Relaxed structures: Ca3Ag2F8

Films of Ca3Ag2F8 were cut with (001) or (100) faces. Each has the bulk's composition, and bare surfaces. Indices refer to the conventional cell of the ordered crystal (P2/m). The in-plane lattice was held at the bulk's, and all atoms relaxed.

Ca3Ag2F8 (P2/m), relaxed in PBEsol:
{"group": "P2/m", "cell": {"a": 6.677, "b": 3.603, "c": 9.639, "beta": 92.89}, "sites": [["Ag", "2m", 0.3804, 0, 0.3792], ["Ca", "1a", 0, 0, 0], ["Ca", "2n", 0.1058, 0.5, 0.6862], ["F", "2m", 0.0811, 0, 0.2321], ["F", "2m", 0.3085, 0, 0.6815], ["F", "2n", 0.1636, 0.5, 0.9213], ["F", "2n", 0.1833, 0.5, 0.455]]}

Ca3Ag2F8 (P2/m), relaxed in r2SCAN:
{"group": "P2/m", "cell": {"a": 6.741, "b": 3.617, "c": 9.657, "beta": 92.2}, "sites": [["Ag", "2m", 0.3794, 0, 0.378], ["Ca", "1a", 0, 0, 0], ["Ca", "2n", 0.1041, 0.5, 0.6849], ["F", "2m", 0.0816, 0, 0.2315], ["F", "2m", 0.3055, 0, 0.6767], ["F", "2n", 0.1632, 0.5, 0.92], ["F", "2n", 0.1828, 0.5, 0.4536]]}

Ca3Ag2F8 (P2/m), relaxed in r2SCAN+D3(BJ)-ATM:
{"group": "P2/m", "cell": {"a": 6.716, "b": 3.603, "c": 9.624, "beta": 92.58}, "sites": [["Ag", "2m", 0.3799, 0, 0.3775], ["Ca", "1a", 0, 0, 0], ["Ca", "2n", 0.1048, 0.5, 0.6854], ["F", "2m", 0.0816, 0, 0.2318], ["F", "2m", 0.3063, 0, 0.6788], ["F", "2n", 0.165, 0.5, 0.9213], ["F", "2n", 0.1832, 0.5, 0.4544]]}

The (001) surface of Ca3Ag2F8 (P2/m), 9.6 Å film, relaxed in HSE06:
13
Lattice="6.8548 0 0 0 3.6598 0 0 0 21.7615" pbc="T T F"
F 4.671 1.83 6.612
Ag 3.296 0 6.966
F 0.984 0 7.147
Ca 6.562 1.83 7.772
F 5.539 0 8.773
F 0.492 1.83 9.913
Ca 6.357 0 10.881
F 5.368 1.83 11.849
F 0.32 0 12.988
Ca 6.152 1.83 13.99
F 4.875 0 14.615
Ag 2.563 0 14.796
F 1.188 1.83 15.15

The (001) surface of Ca3Ag2F8 (P2/m), 9.6 Å film, relaxed in PBEsol:
13
Lattice="6.6769 0 0 0 3.6029 0 0 0 21.7615" pbc="T T F"
F 4.599 1.801 6.604
Ag 3.26 0 7.062
F 1.02 0 7.198
Ca 6.437 1.801 7.795
F 5.378 0 8.778
F 0.512 1.801 9.927
Ca 6.192 0 10.881
F 5.195 1.801 11.835
F 0.33 0 12.984
Ca 5.947 1.801 13.967
F 4.687 0 14.564
Ag 2.448 0 14.7
F 1.108 1.801 15.158

The (001) surface of Ca3Ag2F8 (P2/m), 9.6 Å film, relaxed in r2SCAN:
13
Lattice="6.7427 0 0 0 3.6167 0 0 0 21.7615" pbc="T T F"
F 4.663 1.808 6.607
Ag 3.32 0 7.12
F 1.047 0 7.216
Ca 6.516 1.808 7.78
F 5.434 0 8.769
F 0.517 1.808 9.927
Ca 6.253 0 10.881
F 5.247 1.808 11.834
F 0.33 0 12.992
Ca 5.991 1.808 13.982
F 4.717 0 14.545
Ag 2.444 0 14.641
F 1.101 1.808 15.155

The (001) surface of Ca3Ag2F8 (P2/m), 9.6 Å film, relaxed in r2SCAN+D3(BJ)-ATM:
13
Lattice="6.7249 0 0 0 3.6027 0 0 0 21.7615" pbc="T T F"
F 4.646 1.801 6.615
F 1.04 0 7.227
Ag 3.308 0 7.164
Ca 6.495 1.801 7.784
F 5.406 0 8.779
F 0.522 1.801 9.928
Ca 6.237 0 10.881
F 5.226 1.801 11.833
F 0.343 0 12.983
Ca 5.979 1.801 13.977
F 4.709 0 14.534
Ag 2.441 0 14.597
F 1.102 1.801 15.147

The (100) surface of Ca3Ag2F8 (P2/m), 13.3 Å film, relaxed in HSE06:
26
Lattice="3.6598 0 0 0 9.6737 0 0 0 24.7417" pbc="T T F"
Ag 0 5.457 6.528
F 0 3.103 6.918
F 1.83 0.451 7.793
F 1.83 5.057 7.816
Ca 1.83 2.731 8.193
F 0 7.108 8.438
Ca 0 9.325 8.92
F 0 1.849 9.439
Ca 1.83 6.28 9.753
F 1.83 8.554 10.045
F 1.83 3.974 10.208
F 0 6.135 11.097
Ag 0 3.135 11.489
Ag 0 5.527 13.253
F 0 2.528 13.645
F 1.83 4.689 14.534
F 1.83 0.109 14.697
Ca 1.83 2.383 14.989
F 0 6.814 15.303
Ca 0 9.011 15.822
F 0 1.554 16.304
Ca 1.83 5.932 16.549
F 1.83 3.606 16.926
F 1.83 8.212 16.949
F 0 5.56 17.824
Ag 0 3.206 18.214

The (100) surface of Ca3Ag2F8 (P2/m), 13.3 Å film, relaxed in PBEsol:
26
Lattice="3.6029 0 0 0 9.6393 0 0 0 24.7417" pbc="T T F"
Ag 0 5.474 6.641
F 0 3.152 7.004
F 1.801 0.526 7.874
F 1.801 5.079 7.93
Ca 1.801 2.778 8.29
F 0 7.143 8.486
Ca 0 9.355 8.989
F 0 1.907 9.534
Ca 1.801 6.33 9.813
F 1.801 8.58 10.104
F 1.801 4.035 10.279
F 0 6.219 11.147
Ag 0 3.209 11.549
Ag 0 5.423 13.193
F 0 2.413 13.594
F 1.801 4.597 14.462
F 1.801 0.053 14.637
Ca 1.801 2.302 14.929
F 0 6.725 15.208
Ca 0 8.916 15.753
F 0 1.489 16.256
Ca 1.801 5.854 16.452
F 1.801 3.553 16.812
F 1.801 8.106 16.868
F 0 5.48 17.738
Ag 0 3.158 18.101

The (100) surface of Ca3Ag2F8 (P2/m), 13.3 Å film, relaxed in r2SCAN:
26
Lattice="3.6167 0 0 0 9.6542 0 0 0 24.7417" pbc="T T F"
Ag 0 5.501 6.589
F 0 3.163 6.963
F 1.808 0.52 7.843
F 1.808 5.088 7.888
Ca 1.808 2.787 8.254
F 0 7.149 8.457
Ca 0 9.367 8.967
F 0 1.913 9.501
Ca 1.808 6.327 9.786
F 1.808 8.589 10.09
F 1.808 4.034 10.255
F 0 6.195 11.126
Ag 0 3.203 11.532
Ag 0 5.443 13.21
F 0 2.45 13.616
F 1.808 4.611 14.487
F 1.808 0.057 14.652
Ca 1.808 2.318 14.956
F 0 6.733 15.24
Ca 0 8.933 15.775
F 0 1.496 16.284
Ca 1.808 5.858 16.488
F 1.808 3.558 16.854
F 1.808 8.125 16.899
F 0 5.482 17.779
Ag 0 3.144 18.152

The (100) surface of Ca3Ag2F8 (P2/m), 13.3 Å film, relaxed in r2SCAN+D3(BJ)-ATM:
26
Lattice="3.6027 0 0 0 9.6378 0 0 0 24.7417" pbc="T T F"
Ag 0 5.491 6.598
F 0 3.152 6.969
F 1.801 0.511 7.86
F 1.801 5.073 7.9
Ca 1.801 2.777 8.264
F 0 7.137 8.464
Ca 0 9.347 8.991
F 0 1.908 9.515
Ca 1.801 6.314 9.792
F 1.801 8.57 10.116
F 1.801 4.027 10.262
F 0 6.19 11.129
Ag 0 3.195 11.538
Ag 0 5.435 13.204
F 0 2.441 13.613
F 1.801 4.603 14.48
F 1.801 0.06 14.625
Ca 1.801 2.317 14.949
F 0 6.723 15.227
Ca 0 8.922 15.751
F 0 1.494 16.278
Ca 1.801 5.854 16.477
F 1.801 3.558 16.841
F 1.801 8.12 16.882
F 0 5.479 17.773
Ag 0 3.14 18.144
